Relaxed structures: Cd4Hg3S6Se

In Cd4Hg3S6Se, every Cd atom was replaced by Be, Mg or Pb. Each began in the structure of Cd4Hg3S6Se, and the atoms and the lattice relaxed within its symmetry.

Cd4Hg3S6Se (R3m), relaxed in r2SCAN (VASP):
{"group": "R3m", "cell": {"a": 4.204, "c": 71.982}, "sites": [["Cd", "3a", 0, 0, 0.0003], ["Cd", "3a", 0, 0, 0.4271], ["Cd", "3a", 0, 0, 0.7138], ["Cd", "3a", 0, 0, 0.8586], ["Hg", "3a", 0, 0, 0.1411], ["Hg", "3a", 0, 0, 0.2866], ["Hg", "3a", 0, 0, 0.5724], ["S", "3a", 0, 0, 0.0357], ["S", "3a", 0, 0, 0.3224], ["S", "3a", 0, 0, 0.4626], ["S", "3a", 0, 0, 0.6081], ["S", "3a", 0, 0, 0.7492], ["S", "3a", 0, 0, 0.8939], ["Se", "3a", 0, 0, 0.1782]]}

Be4Hg3S6Se (R3m), relaxed in PBEsol (VASP):
{"group": "R3m", "cell": {"a": 3.715, "c": 66.589}, "sites": [["Be", "3a", 0, 0, 0.0079], ["Be", "3a", 0, 0, 0.4226], ["Be", "3a", 0, 0, 0.7154], ["Be", "3a", 0, 0, 0.8551], ["Hg", "3a", 0, 0, 0.1394], ["Hg", "3a", 0, 0, 0.295], ["Hg", "3a", 0, 0, 0.572], ["S", "3a", 0, 0, 0.0389], ["S", "3a", 0, 0, 0.3319], ["S", "3a", 0, 0, 0.4532], ["S", "3a", 0, 0, 0.6086], ["S", "3a", 0, 0, 0.7463], ["S", "3a", 0, 0, 0.8858], ["Se", "3a", 0, 0, 0.1779]]}

Mg4Hg3S6Se (R3m), relaxed in PBEsol (VASP):
{"group": "R3m", "cell": {"a": 4.107, "c": 69.802}, "sites": [["Hg", "3a", 0, 0, 0.1404], ["Hg", "3a", 0, 0, 0.2882], ["Hg", "3a", 0, 0, 0.5721], ["Mg", "3a", 0, 0, 0.0014], ["Mg", "3a", 0, 0, 0.426], ["Mg", "3a", 0, 0, 0.7138], ["Mg", "3a", 0, 0, 0.8576], ["S", "3a", 0, 0, 0.0365], ["S", "3a", 0, 0, 0.3247], ["S", "3a", 0, 0, 0.461], ["S", "3a", 0, 0, 0.6085], ["S", "3a", 0, 0, 0.7488], ["S", "3a", 0, 0, 0.8927], ["Se", "3a", 0, 0, 0.1783]]}

Pb4Hg3S6Se (R3m), unstable to distortion according to a learned potential, relaxed in PBEsol (VASP):
{"group": "R3m", "cell": {"a": 4.194, "c": 84.155}, "sites": [["Hg", "3a", 0, 0, 0.1448], ["Hg", "3a", 0, 0, 0.2808], ["Hg", "3a", 0, 0, 0.5745], ["Pb", "3a", 0, 0, 0.4327], ["Pb", "3a", 0, 0, 0.7138], ["Pb", "3a", 0, 0, 0.8621], ["Pb", "3a", 0, 0, 0.9948], ["S", "3a", 0, 0, 0.0312], ["S", "3a", 0, 0, 0.3126], ["S", "3a", 0, 0, 0.4697], ["S", "3a", 0, 0, 0.606], ["S", "3a", 0, 0, 0.7501], ["S", "3a", 0, 0, 0.8992], ["Se", "3a", 0, 0, 0.1776]]}

Pb4Hg3S6Se (R3m), held on the lattice of Cd4Hg3S6Se, relaxed in r2SCAN (VASP):
{"group": "R3m", "cell": {"a": 4.204, "c": 71.98}, "sites": [["Hg", "3a", 0, 0, 0.1385], ["Hg", "3a", 0, 0, 0.2755], ["Hg", "3a", 0, 0, 0.5666], ["Pb", "3a", 0, 0, 0.4369], ["Pb", "3a", 0, 0, 0.7154], ["Pb", "3a", 0, 0, 0.8629], ["Pb", "3a", 0, 0, 0.9935], ["S", "3a", 0, 0, 0.0322], ["S", "3a", 0, 0, 0.3112], ["S", "3a", 0, 0, 0.4781], ["S", "3a", 0, 0, 0.604], ["S", "3a", 0, 0, 0.7538], ["S", "3a", 0, 0, 0.9042], ["Se", "3a", 0, 0, 0.1774]]}

Pb4Hg3S6Se (R3m), held on the lattice of Cd4Hg3S6Se, relaxed in PBEsol (VASP):
{"group": "R3m", "cell": {"a": 4.169, "c": 71.384}, "sites": [["Hg", "3a", 0, 0, 0.1373], ["Hg", "3a", 0, 0, 0.2754], ["Hg", "3a", 0, 0, 0.5649], ["Pb", "3a", 0, 0, 0.4381], ["Pb", "3a", 0, 0, 0.7161], ["Pb", "3a", 0, 0, 0.8628], ["Pb", "3a", 0, 0, 0.9937], ["S", "3a", 0, 0, 0.0324], ["S", "3a", 0, 0, 0.311], ["S", "3a", 0, 0, 0.4799], ["S", "3a", 0, 0, 0.6028], ["S", "3a", 0, 0, 0.7541], ["S", "3a", 0, 0, 0.9046], ["Se", "3a", 0, 0, 0.1769]]}
